Relaxed structures: TiAu4

In TiAu4, one Au atom in 24 was replaced by Co, As or Pb. All runs used one cell of 30 atoms, in which the atoms and the lattice relaxed.

Co substituting for Au in TiAu4 (C2/m), 1 in 24, relaxed in r2SCAN:
30
Lattice="-3.2746 3.2685 5.9073 3.2746 -3.2685 5.9073 6.4964 6.4843 0" pbc="T T T"
Au 0.666 1.871 1.942
Ti 3.243 3.252 1.951
Au 5.807 4.591 1.96
Au 2.561 1.327 3.938
Au -1.328 2.557 3.938
Au 5.135 2.575 3.938
Au 1.333 3.92 3.938
Au 7.825 3.905 3.938
Au 3.9 5.185 3.938
Ti 6.485 6.482 3.938
Au 7.23 1.86 5.832
Au 1.911 -0.704 5.924
Au 4.614 0.675 5.92
Au 0.666 1.871 5.935
Ti 3.243 3.252 5.925
Au -0.684 4.607 5.898
Au 5.807 4.591 5.916
Au 1.926 5.86 5.879
Au 4.538 7.159 5.882
Au 2.59 1.339 7.885
Au -1.364 2.565 7.859
Au 5.201 2.592 7.905
Au 1.34 3.944 7.864
Au 7.813 3.891 7.902
Au 3.955 5.128 7.952
Ti 6.459 6.352 8.046
Au 0.678 1.922 9.846
Ti 3.295 3.265 9.846
Co 5.888 4.804 9.846
Ti 6.459 6.352 11.645

Co substituting for Au in TiAu4 (C2/m), 1 in 24, relaxed in PBEsol:
30
Lattice="-3.2351 3.2266 5.8945 3.2351 -3.2266 5.8945 6.4273 6.4104 0" pbc="T T T"
Au 0.66 1.861 1.943
Ti 3.207 3.215 1.95
Au 5.748 4.528 1.963
Au 2.534 1.309 3.93
Au -1.328 2.526 3.93
Au 5.089 2.548 3.93
Au 1.311 3.875 3.93
Au 7.752 3.852 3.93
Au 3.855 5.134 3.93
Ti 6.417 6.407 3.93
Au 7.147 1.854 5.834
Au 1.896 -0.694 5.907
Au 4.557 0.67 5.904
Au 0.66 1.861 5.917
Ti 3.207 3.215 5.909
Au -0.676 4.543 5.886
Au 5.748 4.528 5.897
Au 1.907 5.79 5.871
Au 4.493 7.077 5.872
Au -1.34 2.533 7.847
Au 1.322 3.896 7.85
Au 2.559 1.316 7.868
Au 5.142 2.563 7.883
Au 7.728 3.85 7.882
Au 3.912 5.081 7.92
Ti 6.394 6.293 8.002
Au 0.675 1.905 9.824
Ti 3.275 3.239 9.824
Co 5.804 4.7 9.824
Ti 6.394 6.293 11.647

Co substituting for Au in TiAu4 (C2/m), 1 in 24, relaxed in HSE06:
30
Lattice="-3.2885 3.2738 5.8632 3.2885 -3.2738 5.8632 6.515 6.4857 0" pbc="T T T"
Au 0.671 1.87 1.923
Ti 3.254 3.252 1.934
Au 5.824 4.593 1.934
Au 2.573 1.327 3.909
Au -1.305 2.562 3.909
Au 5.148 2.573 3.909
Au 1.349 3.921 3.909
Au 7.823 3.917 3.909
Au 3.917 5.175 3.909
Ti 6.506 6.486 3.909
Au 7.241 1.856 5.788
Au -0.685 4.616 5.849
Au 1.926 5.871 5.83
Au 4.56 7.157 5.837
Au 1.914 -0.7 5.885
Au 4.628 0.668 5.877
Au 0.671 1.87 5.895
Ti 3.254 3.252 5.883
Au 5.824 4.593 5.883
Au 2.604 1.342 7.832
Au -1.375 2.574 7.796
Au 1.339 3.942 7.804
Au 7.849 3.883 7.844
Au 5.214 2.597 7.851
Au 3.953 5.13 7.893
Ti 6.467 6.329 8.023
Au 0.668 1.915 9.772
Ti 3.292 3.262 9.772
Co 5.925 4.852 9.772
Ti 6.467 6.329 11.521

As substituting for Au in TiAu4 (C2/m), 1 in 24, relaxed in r2SCAN:
30
Lattice="-3.2821 3.2824 6.0235 3.2821 -3.2824 6.0235 6.4832 6.4839 0" pbc="T T T"
Au 0.698 1.896 1.98
Ti 3.239 3.227 2.013
Au 5.803 4.568 1.987
Ti -0.008 0.033 4.016
Au 2.545 1.325 4.016
Au 5.137 2.536 4.016
Au -1.237 2.576 4.016
Au 1.383 3.967 4.016
Au 7.736 3.998 4.016
Au 3.938 5.18 4.016
Au 1.924 -0.699 6.04
Au 4.586 0.598 5.97
Ti 3.239 3.227 6.018
Au -0.686 4.599 6.008
Au 5.803 4.568 6.044
Au 4.583 7.168 6.017
Ti 3.206 9.683 5.953
Au 0.698 1.896 6.051
Au 7.131 1.853 6.084
Au 1.878 5.805 6.064
Au 2.596 1.316 8.046
Au 5.161 2.522 7.991
Au -1.358 2.583 8.015
Au 7.865 3.885 8.038
Au 3.849 5.135 7.971
Au 1.304 3.88 8.085
Ti 6.488 6.401 8.102
Au 0.678 1.846 10.039
Ti 3.411 3.306 10.039
As 5.618 4.906 10.039

As substituting for Au in TiAu4 (C2/m), 1 in 24, relaxed in PBEsol:
30
Lattice="-3.2375 3.2342 6.0003 3.2375 -3.2342 6.0003 6.4222 6.4159 0" pbc="T T T"
Au 0.684 1.88 1.979
Ti 3.206 3.198 2.005
Au 5.745 4.517 1.99
Ti -0.009 0.023 4
Au 2.522 1.308 4
Au 5.098 2.514 4
Au -1.224 2.552 4
Au 1.36 3.917 4
Au 7.683 3.924 4
Au 3.89 5.126 4
Au 1.901 -0.69 6.009
Au 4.53 0.611 5.96
Au 0.684 1.88 6.021
Au 7.067 1.852 6.043
Ti 3.206 3.198 5.995
Au -0.673 4.535 5.99
Au 5.745 4.517 6.01
Au 1.873 5.744 6.036
Au 4.525 7.093 5.99
Ti 3.182 9.588 5.952
Au 2.564 1.301 8.011
Au -1.337 2.544 7.992
Au 5.11 2.51 7.965
Au 1.292 3.845 8.041
Au 7.763 3.859 8.01
Au 3.83 5.087 7.958
Ti 6.42 6.354 8.049
Au 0.673 1.849 10
Ti 3.347 3.265 10
As 5.65 4.778 10

As substituting for Au in TiAu4 (C2/m), 1 in 24, relaxed in HSE06:
30
Lattice="-3.294 3.2816 5.9965 3.294 -3.2816 5.9965 6.4889 6.4646 0" pbc="T T T"
Au 0.697 1.889 1.969
Ti 3.238 3.222 2.001
Au 5.809 4.556 1.982
Ti -0.003 0.027 3.998
Au 2.55 1.317 3.998
Au 5.139 2.527 3.998
Au -1.246 2.567 3.998
Au 1.38 3.952 3.998
Au 7.746 3.965 3.998
Au 3.935 5.163 3.998
Au 4.597 0.592 5.947
Ti 3.198 9.652 5.916
Au 1.927 -0.7 6.01
Au 0.697 1.889 6.026
Ti 3.238 3.222 5.994
Au -0.689 4.594 5.979
Au 5.809 4.556 6.014
Au 1.871 5.81 6.028
Au 4.589 7.145 5.993
Au 7.138 1.848 6.06
Au 3.844 5.13 7.932
Au 2.605 1.312 8.012
Au 5.165 2.528 7.964
Au -1.367 2.582 7.982
Au 1.303 3.873 8.045
Au 7.883 3.864 7.999
Ti 6.492 6.37 8.075
Au 0.674 1.833 9.994
Ti 3.42 3.309 9.994
As 5.641 4.887 9.994

Pb substituting for Au in TiAu4 (C2/m), 1 in 24, relaxed in r2SCAN:
30
Lattice="-3.2445 3.2477 6.1356 3.2445 -3.2477 6.1356 6.513 6.5194 0" pbc="T T T"
Ti 0.031 0.058 0.067
Au 5.83 4.614 2.046
Au 0.708 1.934 2.058
Ti 3.262 3.25 2.057
Ti -0.017 0.018 4.09
Au 2.567 1.349 4.09
Au 5.187 2.532 4.09
Au -1.235 2.585 4.09
Au 1.386 3.966 4.09
Au 7.831 3.982 4.09
Au 3.978 5.115 4.09
Au 1.908 -0.664 6.111
Au 4.566 0.658 6.116
Au 0.708 1.934 6.122
Ti 3.262 3.25 6.124
Au -0.68 4.583 6.145
Au 5.83 4.614 6.135
Au 7.135 1.936 6.205
Au 1.87 5.799 6.176
Au 4.627 7.233 6.168
Ti 0.031 0.058 8.113
Au 5.115 2.552 8.14
Au 7.872 3.985 8.148
Au 3.891 5.184 8.111
Au 2.565 1.335 8.171
Au -1.336 2.584 8.205
Au 1.322 3.905 8.201
Au 0.683 1.86 10.226
Ti 3.198 3.222 10.226
Pb 5.834 4.581 10.226

Pb substituting for Au in TiAu4 (C2/m), 1 in 24, relaxed in PBEsol:
30
Lattice="-3.2166 3.214 6.096 3.2166 -3.214 6.096 6.4492 6.4439 0" pbc="T T T"
Ti 0.028 0.053 0.064
Au 0.698 1.917 2.046
Ti 3.229 3.214 2.043
Au 5.777 4.55 2.029
Ti -0.011 0.017 4.064
Au 2.545 1.328 4.064
Au 5.142 2.509 4.064
Au -1.232 2.561 4.064
Au 1.363 3.919 4.064
Au 7.746 3.934 4.064
Au 3.937 5.066 4.064
Au 1.897 -0.658 6.078
Au 4.519 0.651 6.08
Au 0.698 1.917 6.082
Ti 3.229 3.214 6.085
Au -0.675 4.532 6.104
Au 5.777 4.55 6.099
Au 1.861 5.739 6.128
Au 4.58 7.14 6.126
Au 7.069 1.911 6.158
Ti 0.028 0.053 8.064
Au 2.542 1.318 8.12
Au 5.078 2.525 8.096
Au -1.319 2.556 8.146
Au 1.302 3.865 8.144
Au 7.797 3.926 8.098
Au 3.852 5.125 8.066
Au 0.668 1.85 10.16
Ti 3.156 3.186 10.16
Pb 5.783 4.525 10.16

Pb substituting for Au in TiAu4 (C2/m), 1 in 24, relaxed in HSE06:
30
Lattice="-3.2248 3.243 6.1586 3.2248 -3.243 6.1586 6.4681 6.5046 0" pbc="T T T"
Ti 0.024 0.061 0.076
Au 0.7 1.928 2.062
Ti 3.241 3.235 2.062
Au 5.778 4.599 2.066
Ti -0.015 0.017 4.106
Au 2.541 1.336 4.106
Au 5.142 2.525 4.106
Au -1.223 2.576 4.106
Au 1.372 3.953 4.106
Au 7.769 3.983 4.106
Au 3.936 5.122 4.106
Au 1.891 -0.667 6.139
Au 4.537 0.648 6.134
Au 0.7 1.928 6.15
Ti 3.241 3.235 6.15
Au 5.778 4.599 6.145
Au 7.094 1.926 6.229
Au -0.67 4.572 6.168
Au 1.873 5.789 6.203
Au 4.579 7.217 6.185
Ti 0.024 0.061 8.135
Au 3.869 5.169 8.141
Au 2.555 1.329 8.202
Au 5.098 2.546 8.167
Au -1.334 2.576 8.231
Au 1.312 3.891 8.236
Au 7.803 3.974 8.185
Au 0.686 1.852 10.264
Ti 3.221 3.225 10.264
Pb 5.796 4.609 10.264
